Relaxed structures: MnCo2

Films of MnCo2 with (001) faces were cut to different thicknesses. Each has the bulk's composition, and bare surfaces. Indices refer to the conventional cell of the ordered crystal (Cmcm). On the hexagonal axes of the simpler crystal in which Mn and Co aren't told apart, (001) is of the type {0001}. The in-plane lattice was held at the bulk's, and all atoms relaxed.

MnCo2 (Cmcm), relaxed in r2SCAN:
{"group": "Cmcm", "cell": {"a": 2.423, "b": 12.733, "c": 3.889}, "sites": [["Co", "4c", 0, 0.2228, 0.25], ["Co", "4c", 0, 0.446, 0.75], ["Mn", "4c", 0, 0.1124, 0.75]]}

The (001) surface of MnCo2 (Cmcm), 3.9 Å film, spin-polarized, relaxed in PBEsol:
6
Lattice="6.4627 0.0001 0 -0.454 2.3793 0 0 0 14.9399" pbc="T T F"
Co 5.572 1.063 6.494
Co 3.234 1.85 6.517
Mn 1.398 0.267 6.606
Mn 4.611 2.113 8.334
Co 2.775 0.529 8.423
Co 0.437 1.316 8.446

The (001) surface of MnCo2 (Cmcm), 3.9 Å film, spin-polarized, relaxed in r2SCAN (doubtful):
6
Lattice="6.4802 0.0028 0 -0.4542 2.3806 0 0 0 14.9399" pbc="T T F"
Mn 1.445 0.276 6.041
Co 5.597 1.068 6.579
Co 3.392 1.881 6.591
Co 2.633 0.502 8.349
Co 0.429 1.316 8.361
Mn 4.581 2.108 8.899

The (001) surface of MnCo2 (Cmcm), 5.8 Å film, spin-polarized, relaxed in PBEsol (doubtful):
9
Lattice="6.4627 0.0001 0 -0.454 2.3793 0 0 0 16.8798" pbc="T T F"
Mn 1.385 0.264 6.51
Co 5.538 1.057 6.525
Co 3.251 1.853 6.516
Co 2.797 0.534 8.44
Co 0.442 1.317 8.44
Mn 4.626 2.116 8.44
Mn 1.385 0.264 10.37
Co 5.538 1.057 10.355
Co 3.251 1.853 10.364

The (001) surface of MnCo2 (Cmcm), 5.8 Å film, spin-polarized, relaxed in r2SCAN (doubtful):
9
Lattice="6.4802 0.0028 0 -0.4542 2.3806 0 0 0 16.8798" pbc="T T F"
Mn 1.48 0.282 6.101
Co 3.374 1.877 6.324
Co 5.613 1.071 6.395
Co 2.553 0.487 8.44
Co 0.357 1.302 8.44
Mn 4.451 2.083 8.44
Co 5.613 1.071 10.485
Co 3.374 1.877 10.556
Mn 1.48 0.282 10.779

The (001) surface of MnCo2 (Cmcm), 7.8 Å film, spin-polarized, relaxed in PBEsol (doubtful):
12
Lattice="6.4627 0.0001 0 -0.454 2.3793 0 0 0 18.8197" pbc="T T F"
Mn 1.378 0.263 6.491
Co 5.51 1.051 6.528
Co 3.27 1.857 6.508
Co 2.776 0.53 8.439
Mn 4.624 2.115 8.437
Co 0.448 1.318 8.457
Mn 1.385 0.264 10.383
Co 5.561 1.061 10.362
Co 3.233 1.85 10.38
Co 2.739 0.523 12.312
Co 0.498 1.328 12.291
Mn 4.631 2.116 12.329

The (001) surface of MnCo2 (Cmcm), 9.7 Å film, spin-polarized, relaxed in PBEsol (doubtful):
15
Lattice="6.4627 0.0001 0 -0.454 2.3793 0 0 0 20.7596" pbc="T T F"
Mn 1.381 0.263 6.524
Co 5.53 1.055 6.523
Co 3.271 1.857 6.478
Co 2.786 0.531 8.426
Co 0.454 1.32 8.449
Mn 4.616 2.114 8.42
Mn 1.394 0.266 10.38
Co 5.549 1.059 10.38
Co 3.223 1.848 10.38
Co 2.786 0.531 12.334
Co 0.454 1.32 12.311
Mn 4.616 2.114 12.339
Mn 1.381 0.263 14.236
Co 5.53 1.055 14.236
Co 3.271 1.857 14.281
